Crystal record: EuCa (P4/mmm)

This crystal was modelled from SrCa (P4/mmm; itself made from Sr by substitution) by replacing Sr by Eu.

PBEsol: plane-wave DFT (VASP), gave the structure
SevenNet-0: machine-learned potential, relaxed for itself
r2SCAN: meta-GGA DFT (VASP), relaxed for itself

Computing times, on virtual CPUs of a shared server
Method | k-points | One run
PBEsol (VASP) | 9×9×6 | 3.5 min on 1 CPU
r2SCAN (VASP) | 9×9×6 | 7.2 min on 2 CPUs
SevenNet-0 | n/a | under 1 s on 1 CPU
One run is the wall time to compute the 2-atom cell from scratch, at fixed geometry with those k-points, plus any analysis of its bands, orbitals and charges, which differs between methods.

The density of states is a broadened average over interpolated bands, and can be 20% or more from the value at the Fermi level itself. The orbitals' densities at the program's own Fermi level add up to more than the PBEsol density of states. Two such values in three are over 10% too low, and some by half. PBEsol: Without U the 4f levels lie too near the Fermi level. r2SCAN: Without U the 4f levels lie too near the Fermi level. The Fermi velocity is from interpolated bands, which at times puts it 10 to 20% too low. Bulk EuCa was computed with parallel spins. At its relaxed geometry under PBEsol, the lower of two antiparallel starts ends about 20 meV per magnetic atom lower, so the moment, gap and stability given are not the ground state's.

{"space_group": "P4/mmm (No. 123)", "abc_angstrom": [3.745, 3.745, 5.608], "angles": [90, 90, 90], "sites": [["Ca", "1d", 0.5, 0.5, 0.5], ["Eu", "1a", 0, 0, 0]]}

At 0 K, PBEsol finds no imaginary vibration at the zone centre. In PBEsol it is unstable against its elements.

Property | PBEsol | SevenNet-0 | r2SCAN
Formation energy (eV/atom) | 0.030 | −0.011 | n/a
Spin moment per atom (μB) | 3.77 | n/a | 4.02
Volume per atom (Å³) | 39.34 | 43.15 | 43.40
Bulk modulus (GPa) | n/a | 16 | n/a
Density of states at E_F (states/eV per atom) | 1.66 | n/a | 1.33
Highest phonon at Γ (cm⁻¹) | 139 | 112 | 125
Mean Fermi velocity (10⁵ m/s) | 2.2 | n/a | 3.1

It has no band gap in PBEsol, and the states at the Fermi level are mainly Eu f.